Crystal record: Zr3S3SeTe2 (P31m)

Zr3S3SeTe2 was derived from Hf3S3SeTe2 (P31m; itself made from HfSTe by substitution) by replacing Hf by Zr.

Method
Structure relaxed by r2SCAN+D3(BJ) in our DFT code. Relaxed separately: the hybrid HSE06+D3(BJ) (our DFT code), rVV10 (our DFT code) and LDA (VASP).

Computing times, on virtual CPUs of a shared Intel Xeon server
Method | k-points | One run
r2SCAN+D3(BJ) (our DFT code) | 6×6×6 | 2.3 min on 1 CPU
r2SCAN+D3(BJ) (VASP) | 6×6×6 | not given
rVV10 (our DFT code) | 6×6×6 | 73 s on 1 CPU
LDA (VASP) | 6×6×6 | not given
r2SCAN+D3(BJ)-ATM (our DFT code) | 6×6×6 | 93 s on 1 CPU
HSE06+D3(BJ) (our DFT code) | 6×6×6 | 2.2 min on 8 CPUs
One run is the wall time to compute the 9-atom cell from scratch, at fixed geometry with those k-points, plus any analysis of its bands, orbitals and charges, which differs between methods.

Spin-orbit coupling is left out of the properties listed below, though the crystal holds Te. The formation energy's elemental references include the S8 molecule. HSE06+D3(BJ) (our DFT code): In tests on layered crystals, this functional made a layer's own lattice about 1% too small, and put the layers about 3% too close. The density of states is a broadened average over interpolated bands, and can be 20% or more from the value at the Fermi level itself.

Properties
Property | r2SCAN+D3(BJ) | HSE06+D3(BJ) | rVV10 | LDA
Band gap (eV) | 0.36 | 0.40 | 0.10 | 0.00
Formation energy (eV/atom) | −1.550 | −1.528 | −1.346 | −1.358
Volume per atom (Å³) | 26.17 | 24.23 | 26.59 | 24.08
Bulk modulus (GPa) | n/a | n/a | 33 | n/a
Density of states at E_F (states/eV per atom) | n/a | n/a | n/a | 0.20
Shear modulus (GPa) | n/a | n/a | 20 | n/a

In r2SCAN+D3(BJ) the gap is indirect; the valence edge is mainly Te p and S p; the conduction edge is mainly Zr d.

Stability
At 0 K, r2SCAN+D3(BJ) finds no imaginary vibration at the zone centre.

Structure
data_Zr3S3SeTe2
_symmetry_space_group_name_H-M 'P31m'
_symmetry_Int_Tables_number 157
_cell_length_a 6.574
_cell_length_b 6.574
_cell_length_c 6.293
_cell_angle_alpha 90
_cell_angle_beta 90
_cell_angle_gamma 120
loop_
_atom_site_label
_atom_site_fract_x
_atom_site_fract_y
_atom_site_fract_z
S1 0 0.3372 0.2354
Se1 0 0 0.7689
Te1 0.3333 0.6667 0.7242
Zr1 0 0.6713 0.0255